Crystal record: LaFe7O12 (Im-3)

The starting structure is that of LaMn7O12 (C2/m), with Mn replaced by Fe.

VASP relaxed the atoms and the lattice in PBE+U, with PBE PAW potentials (O, Fe_pv, La), a 520 eV cutoff, Gaussian smearing of 0.05 eV, U = 5.3 eV on Fe d and 4×4×4 k-points along the computed cell's own vectors. r2SCAN was run once at that geometry, with no U, from the same starting spins. The spins are collinear and spin–orbit coupling is left out, so no moment has an orbital part. An atom's moment is the part within a sphere round it, so the atoms' moments needn't add up to the cell's. In a test, such moments on V to Ni lay typically 0.2 to 0.4 μB from measured ordered moments. In a test, a search of spin orders like the one below ended with antiparallel spins for three in four known antiferromagnets, and with parallel ones for seven in eight ferromagnets.

Computing times, on virtual CPUs of a shared Intel Xeon server
Method | k-points | Work | Runs | Total CPU time
PBE+U (VASP) | 4×4×4 | 1 cell of 20 atoms, relaxed | 6 | 70 min
r2SCAN (VASP) | 4×4×4 | 1 cell of 20 atoms, fixed geometry | 1 | 32 min
A total includes any relaxation, mostly from another method's geometry, and further runs for band edges, spin states, other properties or references, whose cells and meshes can differ.

A machine-learned potential finds that the relaxed structure, once disturbed, distorts and gains about 40 meV per atom or more. The PBE+U formation energy is against the pure elements, each relaxed by the same method but with no U on Fe. It includes the fitted corrections of Wang et al. (2021) that the Materials Project uses: −0.687 eV for each O and −2.256 eV for each Fe. In a test on known compounds, such values lay typically 0.05 eV per atom from measured enthalpies, and over 0.18 in one case of ten. It doesn't show whether the crystal is stable against other compounds.

The crystal is cubic, Im-3 (No. 204), with a = 7.578 Å. These and the sites are of the conventional cell, and the computed one has 20 atoms.

Element | Site | Position | Spin moment in PBE+U (μB) | Spin moment in r2SCAN (μB)
O | 24g | 0, 0.1757, 0.3090 | 0.05 | 0.07
Fe | 6b | 0, 0, 1/2 | −4.23 | −3.92
Fe | 8c | 1/4, 1/4, 1/4 | 4.28 | 3.98
La | 2a | 0, 0, 0 | −0.04 | −0.04

Net spin moment of the 20-atom cell: PBE+U gives 5.00 μB, r2SCAN gives 4.97 μB
Formation energy: PBE+U gives −1.884 eV/atom
Volume: PBE+U gives 10.88 Å³ per atom

In PBE+U the state given has antiparallel spins that don't cancel, and a gap at the computed k-points. Its spins started with sizes of 5 μB on Fe. The crystal was first relaxed from a start with parallel spins, and two other patterns of signs were then tried at that geometry. The lower lay 129 meV per atom of Fe below the first state, so it was relaxed in its turn and is the one given. The first had parallel spins, with a net moment of 35.00 μB for this cell. An order that wasn't tried may lie lower. The relaxation kept the symmetry of the atoms and their starting spins. Any distortions of under 0.02 Å were then averaged out. The crystal started in the space group C2/m and ended in Im-3. That change may belong to this one state at 0 K, and need not be seen in a sample.